Relaxed structures: Fe2PBr

Sheets with different numbers of (001) layers were taken from layered Fe2PBr, stacked as in the bulk. Each sheet stands free in vacuum, and its atoms and in-plane lattice relaxed.

Fe2PBr (P4mm), spin-polarized, relaxed in PBE+D3(BJ) (GPAW):
{"group": "P4mm", "cell": {"a": 3.497, "c": 5.74}, "sites": [["Br", "1a", 0, 0, 0.6959], ["Fe", "2c", 0, 0.5, 0.0161], ["P", "1b", 0.5, 0.5, 0.2718]]}

A sheet of Fe2PBr (P4mm), 1 layer, spin-polarized, relaxed in PBE+D3(BJ) (GPAW):
4
Lattice="3.5036 0 0 0 3.5036 0 0 0 16.2792" pbc="T T F"
Br 0 0 6.427
Fe 1.752 0 8.337
Fe 0 1.752 8.337
P 1.752 1.752 9.822

A sheet of Fe2PBr (P4mm), 2 layers, spin-polarized, relaxed in PBE+D3(BJ) (GPAW):
8
Lattice="3.4989 0 0 0 3.4989 0 0 0 21.9891" pbc="T T F"
Br 0 0 6.417
Fe 1.749 0 8.306
Fe 0 1.749 8.306
P 1.749 1.749 9.783
Br 0 0 12.22
Fe 1.749 0 14.062
Fe 0 1.749 14.062
P 1.749 1.749 15.532

A sheet of Fe2PBr (P4mm), 3 layers, spin-polarized, relaxed in PBE+D3(BJ) (GPAW):
12
Lattice="3.4975 0 0 0 3.4975 0 0 0 27.6991" pbc="T T F"
Br 0 0 6.375
Fe 1.749 0 8.27
Fe 0 1.749 8.27
P 1.749 1.749 9.75
Br 0 0 12.205
Fe 1.749 0 14.039
Fe 0 1.749 14.039
P 1.749 1.749 15.507
Br 0 0 17.946
Fe 1.749 0 19.804
Fe 0 1.749 19.804
P 1.749 1.749 21.281
